Relaxed structures: TiSi3O8

Biaxial strain was applied to TiSi3O8 in the (010) plane. Positive strain is tensile. Indices refer to the conventional cell of the ordered crystal (C2/m). The atoms and the rest of the lattice relaxed, so that the only stress is the imposed one.

TiSi3O8 (C2/m), +0.75% biaxial strain in the (010) plane, relaxed in PBE (Quantum ESPRESSO):
{"group": "C2/m", "cell": {"a": 8.705, "b": 5.531, "c": 4.376, "beta": 90.84}, "sites": [["O", "4i", 0.1556, 0, 0.1679], ["O", "4i", 0.1559, 0.5, 0.2024], ["O", "8j", 0.1, 0.2673, 0.6992], ["Si", "2d", 0, 0.5, 0.5], ["Si", "4e", 0.25, 0.25, 0], ["Ti", "2c", 0, 0, 0.5]]}

TiSi3O8 (C2/m), +1.5% biaxial strain in the (010) plane, relaxed in PBE (Quantum ESPRESSO):
{"group": "C2/m", "cell": {"a": 8.769, "b": 5.508, "c": 4.408, "beta": 90.84}, "sites": [["O", "4i", 0.156, 0, 0.1677], ["O", "4i", 0.1565, 0.5, 0.2008], ["O", "8j", 0.0997, 0.2672, 0.6984], ["Si", "2d", 0, 0.5, 0.5], ["Si", "4e", 0.25, 0.25, 0], ["Ti", "2c", 0, 0, 0.5]]}

TiSi3O8 (C2/m), +2.25% biaxial strain in the (010) plane, relaxed in PBE (Quantum ESPRESSO):
{"group": "C2/m", "cell": {"a": 8.834, "b": 5.487, "c": 4.441, "beta": 90.84}, "sites": [["O", "4i", 0.1564, 0, 0.1674], ["O", "4i", 0.1572, 0.5, 0.1991], ["O", "8j", 0.0992, 0.2672, 0.6975], ["Si", "2d", 0, 0.5, 0.5], ["Si", "4e", 0.25, 0.25, 0], ["Ti", "2c", 0, 0, 0.5]]}

TiSi3O8 (C2/m), +2.25% biaxial strain in the (010) plane, other dimensions held, relaxed in PBE (Quantum ESPRESSO):
{"group": "C2/m", "cell": {"a": 8.834, "b": 5.554, "c": 4.441, "beta": 90.84}, "sites": [["O", "4i", 0.1566, 0, 0.1671], ["O", "4i", 0.1571, 0.5, 0.1997], ["O", "8j", 0.099, 0.2672, 0.6973], ["Si", "2d", 0, 0.5, 0.5], ["Si", "4e", 0.25, 0.25, 0], ["Ti", "2c", 0, 0, 0.5]]}
